Crystal record: Ti2WNiSi4 (Pm)

The starting structure is that of TiSi (Pnma), with 1/4 of the Ti replaced by Ni and 1/4 of the Ti replaced by W in one ordered arrangement.

PBEsol: plane-wave DFT (VASP), gave the structure
MACE-MPA-0: machine-learned potential, relaxed for itself

Computing times, on virtual CPUs of a shared server
Method | k-points | One run
PBEsol (VASP) | 8×10×6 | 3.9 min on 4 CPUs
MACE-MPA-0 | n/a | under 1 s on 1 CPU
One run is the wall time to compute the 8-atom cell from scratch, at fixed geometry with those k-points, plus any analysis of its bands, orbitals and charges, which differs between methods.

A machine-learned potential finds that this structure, once disturbed, distorts and gains at least 5 meV per atom. The density of states is a broadened average over interpolated bands, and can be 20% or more from the value at the Fermi level itself. The properties listed below are for a state with no moment on Ni.

data_Ti2WNiSi4
_symmetry_space_group_name_H-M 'Pm'
_symmetry_Int_Tables_number 6
_cell_length_a 4.966
_cell_length_b 3.654
_cell_length_c 6.088
_cell_angle_alpha 90
_cell_angle_beta 97.66
_cell_angle_gamma 90
loop_
_atom_site_label
_atom_site_fract_x
_atom_site_fract_y
_atom_site_fract_z
Si1 0.8892 0.5 0.5576
Si2 0.1891 0 0.503
Si3 0.3018 0 0.935
Si4 0.6036 0.5 0.0349
Ti1 0.6401 0 0.3224
Ti2 0.1201 0.5 0.1973
Ni1 0.4434 0.5 0.6219
W1 0.8126 0 0.828

At 0 K, MACE-MPA-0 finds it unstable, with imaginary vibration in a supercell of 64 atoms (down to 50i cm⁻¹).

Property | PBEsol | MACE-MPA-0
Formation energy (eV/atom) | −0.477 | −0.464
Volume per atom (Å³) | 13.68 | 13.85
Bulk modulus (GPa) | n/a | 180
Density of states at E_F (states/eV per atom) | 0.50 | n/a

It has no band gap in PBEsol, and the states at the Fermi level are mainly Ti d and W d.